Relaxed structures: HgZnSTe

In HgZnSTe, every Zn atom was replaced by Cd or Pb. Each began in the structure of HgZnSTe, and the atoms and the lattice relaxed within its symmetry.

HgZnSTe (R3m), unstable to distortion according to a learned potential, relaxed in PBEsol (VASP):
{"group": "R3m", "cell": {"a": 4.173, "c": 21.104}, "sites": [["Hg", "3a", 0, 0, 0.238], ["S", "3a", 0, 0, 0.1193], ["Te", "3a", 0, 0, 0.6342], ["Zn", "3a", 0, 0, 0.7586]]}

HgCdSTe (R3m), relaxed in PBEsol (VASP):
{"group": "R3m", "cell": {"a": 4.368, "c": 21.473}, "sites": [["Cd", "3a", 0, 0, 0.2413], ["Hg", "3a", 0, 0, 0.7589], ["S", "3a", 0, 0, 0.8772], ["Te", "3a", 0, 0, 0.3727]]}

HgPbSTe (R3m), relaxed in PBEsol (VASP):
{"group": "R3m", "cell": {"a": 4.797, "c": 18.715}, "sites": [["Hg", "3a", 0, 0, 0.2446], ["Pb", "3a", 0, 0, 0.7823], ["S", "3a", 0, 0, 0.1045], ["Te", "3a", 0, 0, 0.6185]]}

HgCdSTe (R3m), held on the lattice of HgZnSTe, relaxed in PBEsol (VASP):
{"group": "R3m", "cell": {"a": 4.173, "c": 21.104}, "sites": [["Cd", "3a", 0, 0, 0.7587], ["Hg", "3a", 0, 0, 0.2389], ["S", "3a", 0, 0, 0.1227], ["Te", "3a", 0, 0, 0.6297]]}
